Relaxed structures: BeO

Biaxial strain was applied to BeO in the (10-10) plane. Positive strain is tensile. The atoms and the rest of the lattice relaxed, so that the only stress is the imposed one.

BeO (P63mc), relaxed in WC (Quantum ESPRESSO):
{"group": "P6_3mc", "cell": {"a": 2.702, "c": 4.386}, "sites": [["Be", "2b", "1/3", "2/3", 0.0001], ["O", "2b", "1/3", "2/3", 0.3779]]}

BeO (P63mc), relaxed in rMS-RPBEl (VASP):
{"group": "P6_3mc", "cell": {"a": 2.722, "c": 4.419}, "sites": [["Be", "2b", "1/3", "2/3", 0], ["O", "2b", "1/3", "2/3", 0.378]]}

BeO (P63mc), -2% biaxial strain in the (10-10) plane, relaxed in r2SCAN (VASP):
{"group": "Cmc2_1", "cell": {"a": 2.64, "b": 4.712, "c": 4.288}, "sites": [["Be", "4a", 0, 0.3336, 0.0007], ["O", "4a", 0, 0.3357, 0.6213]]}

BeO (P63mc), -2% biaxial strain in the (10-10) plane, relaxed in PBEsol (VASP):
{"group": "Cmc2_1", "cell": {"a": 2.642, "b": 4.718, "c": 4.29}, "sites": [["Be", "4a", 0, 0.3338, 0.0008], ["O", "4a", 0, 0.3359, 0.6212]]}

BeO (P63mc), -2% biaxial strain in the (10-10) plane, relaxed in WC (Quantum ESPRESSO):
{"group": "Cmc2_1", "cell": {"a": 2.648, "b": 4.729, "c": 4.298}, "sites": [["Be", "4a", 0, 0.3338, 0.0009], ["O", "4a", 0, 0.3359, 0.6211]]}

BeO (P63mc), -2% biaxial strain in the (10-10) plane, relaxed in rMS-RPBEl (VASP):
{"group": "Cmc2_1", "cell": {"a": 2.667, "b": 4.76, "c": 4.33}, "sites": [["Be", "4a", 0, 0.3336, 0.0008], ["O", "4a", 0, 0.3358, 0.6212]]}

BeO (P63mc), -1% biaxial strain in the (10-10) plane, relaxed in r2SCAN (VASP):
{"group": "Cmc2_1", "cell": {"a": 2.667, "b": 4.689, "c": 4.332}, "sites": [["Be", "4a", 0, 0.3335, 0.0003], ["O", "4a", 0, 0.3345, 0.6217]]}

BeO (P63mc), -1% biaxial strain in the (10-10) plane, relaxed in PBEsol (VASP):
{"group": "Cmc2_1", "cell": {"a": 2.669, "b": 4.693, "c": 4.334}, "sites": [["Be", "4a", 0, 0.3336, 0.0003], ["O", "4a", 0, 0.3346, 0.6217]]}

BeO (P63mc), -1% biaxial strain in the (10-10) plane, relaxed in WC (Quantum ESPRESSO):
{"group": "Cmc2_1", "cell": {"a": 2.675, "b": 4.703, "c": 4.342}, "sites": [["Be", "4a", 0, 0.3335, 0.0004], ["O", "4a", 0, 0.3346, 0.6216]]}

BeO (P63mc), -1% biaxial strain in the (10-10) plane, relaxed in rMS-RPBEl (VASP):
{"group": "Cmc2_1", "cell": {"a": 2.695, "b": 4.737, "c": 4.374}, "sites": [["Be", "4a", 0, 0.3335, 0.0003], ["O", "4a", 0, 0.3345, 0.6217]]}

BeO (P63mc), +1% biaxial strain in the (10-10) plane, relaxed in r2SCAN (VASP):
{"group": "Cmc2_1", "cell": {"a": 2.721, "b": 4.646, "c": 4.42}, "sites": [["Be", "4a", 0, 0.3333, 0.5003], ["O", "4a", 0, 0.3322, 0.8777]]}

BeO (P63mc), +1% biaxial strain in the (10-10) plane, relaxed in PBEsol (VASP):
{"group": "Cmc2_1", "cell": {"a": 2.723, "b": 4.647, "c": 4.421}, "sites": [["Be", "4a", 0, 0.3332, 0.5005], ["O", "4a", 0, 0.3321, 0.8775]]}

BeO (P63mc), +1% biaxial strain in the (10-10) plane, relaxed in WC (Quantum ESPRESSO):
{"group": "Cmc2_1", "cell": {"a": 2.729, "b": 4.656, "c": 4.43}, "sites": [["Be", "4a", 0, 0.3332, 0.5004], ["O", "4a", 0, 0.3321, 0.8776]]}

BeO (P63mc), +1% biaxial strain in the (10-10) plane, relaxed in rMS-RPBEl (VASP):
{"group": "Cmc2_1", "cell": {"a": 2.749, "b": 4.693, "c": 4.463}, "sites": [["Be", "4a", 0, 0.3333, 0.5003], ["O", "4a", 0, 0.3322, 0.8777]]}

BeO (P63mc), +2% biaxial strain in the (10-10) plane, relaxed in r2SCAN (VASP):
{"group": "Cmc2_1", "cell": {"a": 2.748, "b": 4.626, "c": 4.463}, "sites": [["Be", "4a", 0, 0.3332, 0.5004], ["O", "4a", 0, 0.3312, 0.8776]]}

BeO (P63mc), +2% biaxial strain in the (10-10) plane, relaxed in PBEsol (VASP):
{"group": "Cmc2_1", "cell": {"a": 2.75, "b": 4.625, "c": 4.465}, "sites": [["Be", "4a", 0, 0.333, 0.5007], ["O", "4a", 0, 0.331, 0.8773]]}

BeO (P63mc), +2% biaxial strain in the (10-10) plane, relaxed in WC (Quantum ESPRESSO):
{"group": "Cmc2_1", "cell": {"a": 2.756, "b": 4.634, "c": 4.473}, "sites": [["Be", "4a", 0, 0.333, 0.5007], ["O", "4a", 0, 0.331, 0.8773]]}

BeO (P63mc), +2% biaxial strain in the (10-10) plane, relaxed in rMS-RPBEl (VASP):
{"group": "Cmc2_1", "cell": {"a": 2.776, "b": 4.673, "c": 4.507}, "sites": [["Be", "4a", 0, 0.3332, 0.5004], ["O", "4a", 0, 0.3311, 0.8776]]}

BeO (P63mc), +2% biaxial strain in the (10-10) plane, other dimensions held, relaxed in r2SCAN (VASP):
{"group": "Cmc2_1", "cell": {"a": 2.748, "b": 4.667, "c": 4.463}, "sites": [["Be", "4a", 0, 0.3333, 0.5002], ["O", "4a", 0, 0.3319, 0.8778]]}

BeO (P63mc), +2% biaxial strain in the (10-10) plane, other dimensions held, relaxed in PBEsol (VASP):
{"group": "Cmc2_1", "cell": {"a": 2.75, "b": 4.67, "c": 4.465}, "sites": [["Be", "4a", 0, 0.3332, 0.5005], ["O", "4a", 0, 0.3318, 0.8775]]}

BeO (P63mc), +2% biaxial strain in the (10-10) plane, other dimensions held, relaxed in WC (Quantum ESPRESSO):
{"group": "Cmc2_1", "cell": {"a": 2.756, "b": 4.679, "c": 4.473}, "sites": [["Be", "4a", 0, 0.3332, 0.5004], ["O", "4a", 0, 0.3318, 0.8776]]}

BeO (P63mc), +2% biaxial strain in the (10-10) plane, other dimensions held, relaxed in rMS-RPBEl (VASP):
{"group": "Cmc2_1", "cell": {"a": 2.776, "b": 4.715, "c": 4.507}, "sites": [["Be", "4a", 0, 0.3333, 0.5003], ["O", "4a", 0, 0.3319, 0.8777]]}
